Relaxed structures: Nb4GaC2

In Nb4GaC2, every Ga atom was replaced by Al or Pb. Each began in the structure of Nb4GaC2, and the atoms and the lattice relaxed within its symmetry.

Nb4GaC2 (R-3m), relaxed in r2SCAN+rVV10:
{"group": "R-3m", "cell": {"a": 3.132, "c": 35.268}, "sites": [["C", "6c", 0, 0, 0.43], ["Ga", "3a", 0, 0, 0], ["Nb", "6c", 0, 0, 0.1312], ["Nb", "6c", 0, 0, 0.2716]]}

Nb4GaC2 (R-3m), relaxed in HSE06:
{"group": "R-3m", "cell": {"a": 3.122, "c": 35.312}, "sites": [["C", "6c", 0, 0, 0.4303], ["Ga", "3a", 0, 0, 0], ["Nb", "6c", 0, 0, 0.131], ["Nb", "6c", 0, 0, 0.2708]]}

Nb4GaC2 (R-3m), relaxed in HSEsol:
{"group": "R-3m", "cell": {"a": 3.106, "c": 35.067}, "sites": [["C", "6c", 0, 0, 0.4302], ["Ga", "3a", 0, 0, 0], ["Nb", "6c", 0, 0, 0.131], ["Nb", "6c", 0, 0, 0.2711]]}

Nb4AlC2 (R-3m), relaxed in PBEsol:
{"group": "R-3m", "cell": {"a": 3.105, "c": 35.802}, "sites": [["Al", "3a", 0, 0, 0], ["C", "6c", 0, 0, 0.4312], ["Nb", "6c", 0, 0, 0.1317], ["Nb", "6c", 0, 0, 0.2698]]}

Nb4AlC2 (R-3m), relaxed in HSE06:
{"group": "R-3m", "cell": {"a": 3.107, "c": 35.97}, "sites": [["Al", "3a", 0, 0, 0], ["C", "6c", 0, 0, 0.4313], ["Nb", "6c", 0, 0, 0.1316], ["Nb", "6c", 0, 0, 0.2696]]}

Nb4AlC2 (R-3m), relaxed in HSEsol:
{"group": "R-3m", "cell": {"a": 3.091, "c": 35.792}, "sites": [["Al", "3a", 0, 0, 0], ["C", "6c", 0, 0, 0.4313], ["Nb", "6c", 0, 0, 0.1317], ["Nb", "6c", 0, 0, 0.2696]]}

Nb4PbC2 (R-3m), relaxed in PBEsol:
{"group": "R-3m", "cell": {"a": 3.166, "c": 36.742}, "sites": [["C", "6c", 0, 0, 0.4337], ["Nb", "6c", 0, 0, 0.1325], ["Nb", "6c", 0, 0, 0.2653], ["Pb", "3a", 0, 0, 0]]}

Nb4PbC2 (R-3m), relaxed in r2SCAN+rVV10:
{"group": "R-3m", "cell": {"a": 3.179, "c": 36.942}, "sites": [["C", "6c", 0, 0, 0.4336], ["Nb", "6c", 0, 0, 0.1326], ["Nb", "6c", 0, 0, 0.2655], ["Pb", "3a", 0, 0, 0]]}

Nb4PbC2 (R-3m), relaxed in HSE06:
{"group": "R-3m", "cell": {"a": 3.171, "c": 36.871}, "sites": [["C", "6c", 0, 0, 0.4337], ["Nb", "6c", 0, 0, 0.1323], ["Nb", "6c", 0, 0, 0.2651], ["Pb", "3a", 0, 0, 0]]}

Nb4PbC2 (R-3m), relaxed in HSEsol:
{"group": "R-3m", "cell": {"a": 3.154, "c": 36.582}, "sites": [["C", "6c", 0, 0, 0.4336], ["Nb", "6c", 0, 0, 0.1323], ["Nb", "6c", 0, 0, 0.2654], ["Pb", "3a", 0, 0, 0]]}

Nb4PbC2 (R-3m), held on the lattice of Nb4GaC2, relaxed in r2SCAN:
{"group": "R-3m", "cell": {"a": 3.139, "c": 35.344}, "sites": [["C", "6c", 0, 0, 0.4331], ["Nb", "6c", 0, 0, 0.1327], ["Nb", "6c", 0, 0, 0.2671], ["Pb", "3a", 0, 0, 0]]}

Nb4PbC2 (R-3m), held on the lattice of Nb4GaC2, relaxed in PBEsol:
{"group": "R-3m", "cell": {"a": 3.118, "c": 35.1}, "sites": [["C", "6c", 0, 0, 0.4331], ["Nb", "6c", 0, 0, 0.1327], ["Nb", "6c", 0, 0, 0.2671], ["Pb", "3a", 0, 0, 0]]}

Nb4PbC2 (R-3m), held on the lattice of Nb4GaC2, relaxed in HSE06:
{"group": "R-3m", "cell": {"a": 3.122, "c": 35.315}, "sites": [["C", "6c", 0, 0, 0.4331], ["Nb", "6c", 0, 0, 0.1324], ["Nb", "6c", 0, 0, 0.2668], ["Pb", "3a", 0, 0, 0]]}

Nb4PbC2 (R-3m), held on the lattice of Nb4GaC2, relaxed in HSEsol:
{"group": "R-3m", "cell": {"a": 3.106, "c": 35.07}, "sites": [["C", "6c", 0, 0, 0.4331], ["Nb", "6c", 0, 0, 0.1324], ["Nb", "6c", 0, 0, 0.2671], ["Pb", "3a", 0, 0, 0]]}
